Crystal record: Sr2ScRuO6 (R-3)

Sr2ScRuO6 was built from Sr2LaRuO6 (R-3; itself made from Ba2LaRuO6 by substitution) by replacing La by Sc.

How was it computed?
The geometry is from PBE (VASP, 520 eV cutoff) under symmetry constraints. Values from the machine-learned potential MACE-MPA-0 follow a separate relaxation.

Computing times, on virtual CPUs of a shared server
Method | k-points | One run
PBE (VASP) | 6×6×6 | 86 s on 8 CPUs
MACE-MPA-0 | n/a | under 1 s on 1 CPU
One run is the wall time to compute the 10-atom cell from scratch, at fixed geometry with those k-points, plus any analysis of its bands, orbitals and charges, which differs between methods.

PBE often misses the gap of magnetic compounds like this one. The spins were started parallel, and another order may lie lower.

Where are the atoms?
Trigonal, R-3 (No. 148, hexagonal axes), with a = 5.707 Å, c = 13.832 Å
O 18f (0.1242, 0.3450, 0.0855)
Sr 6c (0, 0, 0.2508)
Ru 3b (0, 0, 1/2)
Sc 3a (0, 0, 0)

Sc has 6 O at 2.09 Å; Ru has 6 O at 1.97 Å.

What does the calculation predict?
Property | PBE | MACE-MPA-0
Formation energy (eV/atom) | −2.497 | −2.622
Spin moment per atom (μB) | 0.30 | n/a
Volume per atom (Å³) | 13.01 | 13.08

It has no band gap in PBE.

What is known of its stability?
At 0 K, MACE-MPA-0 finds a vibration that is very soft or unstable.